Computed properties of Hf4ZrIr5 (P4/mmm)

This crystal was derived from Hf4ZrCo5 (P4/mmm) by replacing Co by Ir.

We optimised the atoms and lattice with plane-wave r2SCAN in VASP, keeping the symmetry. For comparison we relaxed it with PBEsol (VASP) and the machine-learned potential PET-OMat-S.

Computing times, on virtual CPUs of a shared Intel Xeon server
Method | k-points | One run
r2SCAN (VASP) | 10×10×2 | not given
r2SCAN (GPAW) | 10×10×2 | 3.8 min on 8 CPUs
PBEsol (VASP) | 10×10×2 | not given
MS-B86bl (VASP) | 10×10×2 | not given
PET-OMat-S | n/a | under 1 s on 1 CPU
One run is the wall time to compute the 10-atom cell from scratch, at fixed geometry with those k-points, plus any analysis of its bands, orbitals and charges, which differs between methods.

A machine-learned potential finds that this structure, once disturbed, distorts and gains at least 9 meV per atom. The density of states is a broadened average over interpolated bands, and can be 20% or more from the value at the Fermi level itself.

data_Hf4ZrIr5
_symmetry_space_group_name_H-M 'P4/mmm'
_symmetry_Int_Tables_number 123
_cell_length_a 3.087
_cell_length_b 3.087
_cell_length_c 18.156
_cell_angle_alpha 90
_cell_angle_beta 90
_cell_angle_gamma 90
loop_
_atom_site_label
_atom_site_fract_x
_atom_site_fract_y
_atom_site_fract_z
Ir1 0.5 0.5 0.5
Ir2 0.5 0.5 0.1074
Ir3 0.5 0.5 0.2993
Zr1 0 0 0
Hf1 0 0 0.201
Hf2 0 0 0.4001

At 0 K, PET-OMat-S finds it unstable, with imaginary vibration in a supercell of 40 atoms (down to 42i cm⁻¹).

Property | r2SCAN | PBEsol | PET-OMat-S
Formation energy (eV/atom) | −0.992 | −0.883 | −0.896
Volume per atom (Å³) | 17.31 | 16.97 | 17.58
Bulk modulus (GPa) | n/a | n/a | 195
Density of states at E_F (states/eV per atom) | 0.65 | 0.75 | n/a

It has no band gap in r2SCAN, and the states at the Fermi level are mainly Ir d and Hf d.